Relaxed structures: BiAlS3

In BiAlS3 at 0.5 GPa, every Al atom was replaced by Sc, Ga or Tl. Each began in the structure of BiAlS3, and the atoms and the lattice relaxed at 0.5 GPa within its symmetry.

BiScS3 (R3c), at 0.5 GPa, relaxed in PBEsol (Quantum ESPRESSO):
{"group": "R3c", "cell": {"a": 6.754, "c": 17.568}, "sites": [["Bi", "6a", 0, 0, 0.3559], ["S", "18b", 0.0132, 0.3941, 0.4133], ["Sc", "6a", 0, 0, 0.1543]]}

BiGaS3 (R3c), at 0.5 GPa, relaxed in PBEsol (Quantum ESPRESSO):
{"group": "R3c", "cell": {"a": 6.68, "c": 16.834}, "sites": [["Bi", "6a", 0, 0, 0.1376], ["Ga", "6a", 0, 0, 0.3556], ["S", "18b", 0.0814, 0.3503, 0.919]]}

BiTlS3 (R3c), at 0.5 GPa, relaxed in PBEsol (Quantum ESPRESSO):
{"group": "R3c", "cell": {"a": 6.97, "c": 18.183}, "sites": [["Bi", "6a", 0, 0, 0.3541], ["S", "18b", 0.0212, 0.2992, 0.7515], ["Tl", "6a", 0, 0, 0.1415]]}
